Crystal record: Li2TaNbSe6 (R3)

Li2TaNbSe6 was built from LiNbO3 (Cc) by making a 2 + 2 superlattice of Nb and Ta (0001) planes, then replacing O by Se.

We optimised the atoms and lattice with plane-wave PBEsol in VASP, keeping the symmetry. We then ran the hybrid HSE06@PBE (GPAW) on the result.

Computing times, on virtual CPUs of a shared server
Method | k-points | One run
PBEsol (VASP) | 4×4×4 | not given
HSE06@PBE (GPAW) | 2×2×2 | 4.3 min on 6 CPUs
One run is the wall time to compute the 20-atom cell from scratch, at fixed geometry with those k-points, plus any analysis of its bands, orbitals and charges, which differs between methods.

The HSE06@PBE k-mesh misses a band edge, which was reached by a step of 0.26 eV along the PBEsol bands. In PBEsol, the conduction edge lies off the points of symmetry and was only roughly located, which at times puts the electron mass 10% or more off.

{"space_group": "R3 (No. 146, hexagonal axes)", "abc_angstrom": [6.537, 6.537, 34.707], "angles": [90, 90, 120], "sites": [["Li", "3a", 0, 0, 0.1547], ["Li", "3a", 0, 0, 0.6544], ["Li", "3a", 0, 0, 0.4046], ["Li", "3a", 0, 0, 0.9045], ["Se", "9b", 0.3272, 0.3056, 0.0392], ["Se", "9b", 0.3113, 0.3369, 0.206], ["Se", "9b", 0.3602, 0.0049, 0.1225], ["Se", "9b", 0.3285, 0.0215, 0.2893], ["Ta", "3a", 0, 0, 0.9915], ["Nb", "3a", 0, 0, 0.4911], ["Nb", "3a", 0, 0, 0.7412], ["Ta", "3a", 0, 0, 0.2414]]}

Property | Method and value
Band gap (eV) | PBEsol gives 0.46, HSE06@PBE gives 1.15
Formation energy (eV/atom) | PBEsol gives −0.765
Volume per atom (Å³) | PBEsol gives 21.41
Harmonic-mean electron mass (m_e) | PBEsol gives 0.382

In PBEsol the gap is indirect; the valence edge is mainly Se p; the conduction edge is mainly Nb d and Ta d. mBJ in the program VASP has no result, as it failed a test of convergence.

At 0 K, the machine-learned potential MACE-MPA-0 finds almost no stiffness against one strain.